Relaxed structures: C16H12O2S9

In C16H12O2S9, every S atom was replaced by Se or Te. Each began in the structure of C16H12O2S9, and the atoms and the lattice relaxed within its symmetry.

C16H12O2S9 (P-1), relaxed in rVV10 (our DFT code):
{"group": "P-1", "cell": {"a": 6.467, "b": 9.929, "c": 16.115, "alpha": 104.61, "beta": 96.61, "gamma": 98.23}, "sites": [["C", "2i", 0.0175, 0.3588, 0.8953], ["C", "2i", 0.0482, 0.1376, 0.7476], ["C", "2i", 0.0936, 0.6278, 0.4242], ["C", "2i", 0.1275, 0.3599, 0.3148], ["C", "2i", 0.1425, 0.3676, 0.2223], ["C", "2i", 0.1704, 0.9801, 0.6138], ["C", "2i", 0.1822, 0.8679, 0.5466], ["C", "2i", 0.1957, 0.9486, 0.8948], ["C", "2i", 0.2075, 0.899, 0.9677], ["C", "2i", 0.2079, 0.4284, 0.8646], ["C", "2i", 0.2612, 0.1806, 0.7582], ["C", "2i", 0.3063, 0.6691, 0.434], ["C", "2i", 0.3431, 0.3968, 0.3728], ["C", "2i", 0.3636, 0.8133, 0.9703], ["C", "2i", 0.3653, 0.2861, 0.118], ["C", "2i", 0.4686, 0.7978, 0.8992], ["H", "2i", 0.0119, 0.6671, 0.8198], ["H", "2i", 0.0537, 0.2523, 0.3139], ["H", "2i", 0.0666, 0.3359, 0.9569], ["H", "2i", 0.0909, 0.0159, 0.876], ["H", "2i", 0.1001, 0.5709, 0.096], ["H", "2i", 0.1095, 0.9238, 0.018], ["H", "2i", 0.1639, 0.4593, 0.805], ["H", "2i", 0.2109, 0.4749, 0.2211], ["H", "2i", 0.2894, 0.5225, 0.916], ["H", "2i", 0.3281, 0.3893, 0.4385], ["H", "2i", 0.4046, 0.7661, 0.0228], ["H", "2i", 0.4456, 0.3238, 0.3452], ["O", "2i", 0.2846, 0.2716, 0.1904], ["O", "2i", 0.3064, 0.3627, 0.0744], ["S", "2i", 0.0464, 0.2515, 0.5139], ["S", "2i", 0.0663, 0.5318, 0.6413], ["S", "2i", 0.0739, 0.9858, 0.3527], ["S", "2i", 0.1309, 0.8077, 0.182], ["S", "2i", 0.3754, 0.8917, 0.8291], ["S", "2i", 0.3925, 0.1095, 0.6706], ["S", "2i", 0.4117, 0.3187, 0.8438], ["S", "2i", 0.4213, 0.833, 0.5101], ["S", "2i", 0.483, 0.5737, 0.3792]]}

C16H12O2Se9 (P-1), relaxed in vdW-DF3-opt2 (Quantum ESPRESSO):
{"group": "P-1", "cell": {"a": 6.576, "b": 10.418, "c": 16.522, "alpha": 105.15, "beta": 97.3, "gamma": 98.44}, "sites": [["C", "2i", 0.0294, 0.386, 0.9045], ["C", "2i", 0.0641, 0.149, 0.7567], ["C", "2i", 0.091, 0.6275, 0.4229], ["C", "2i", 0.1274, 0.3487, 0.3125], ["C", "2i", 0.1313, 0.3475, 0.2207], ["C", "2i", 0.1779, 0.9852, 0.6148], ["C", "2i", 0.1852, 0.8767, 0.5498], ["C", "2i", 0.2053, 0.446, 0.8677], ["C", "2i", 0.2078, 0.9585, 0.8961], ["C", "2i", 0.2244, 0.9026, 0.9629], ["C", "2i", 0.272, 0.1914, 0.7666], ["C", "2i", 0.298, 0.6688, 0.43], ["C", "2i", 0.3399, 0.3929, 0.369], ["C", "2i", 0.3555, 0.2743, 0.1214], ["C", "2i", 0.3757, 0.8186, 0.9623], ["C", "2i", 0.4813, 0.805, 0.8945], ["H", "2i", 0.0244, 0.6923, 0.8198], ["H", "2i", 0.0565, 0.247, 0.3158], ["H", "2i", 0.0846, 0.3757, 0.968], ["H", "2i", 0.0948, 0.5523, 0.0927], ["H", "2i", 0.1047, 0.0274, 0.8838], ["H", "2i", 0.1296, 0.9223, 0.0133], ["H", "2i", 0.1542, 0.4574, 0.8039], ["H", "2i", 0.1916, 0.4496, 0.2157], ["H", "2i", 0.2848, 0.5458, 0.9112], ["H", "2i", 0.3316, 0.3979, 0.436], ["H", "2i", 0.4135, 0.7698, 0.0123], ["H", "2i", 0.4451, 0.323, 0.3457], ["O", "2i", 0.274, 0.2584, 0.1908], ["O", "2i", 0.2985, 0.3479, 0.0794], ["Se", "2i", 0.062, 0.2505, 0.5118], ["Se", "2i", 0.0798, 0.9806, 0.3484], ["Se", "2i", 0.082, 0.5409, 0.6446], ["Se", "2i", 0.1207, 0.798, 0.1657], ["Se", "2i", 0.3924, 0.907, 0.8221], ["Se", "2i", 0.4153, 0.123, 0.6741], ["Se", "2i", 0.4325, 0.3407, 0.8558], ["Se", "2i", 0.4348, 0.8399, 0.5081], ["Se", "2i", 0.4801, 0.573, 0.3661]]}
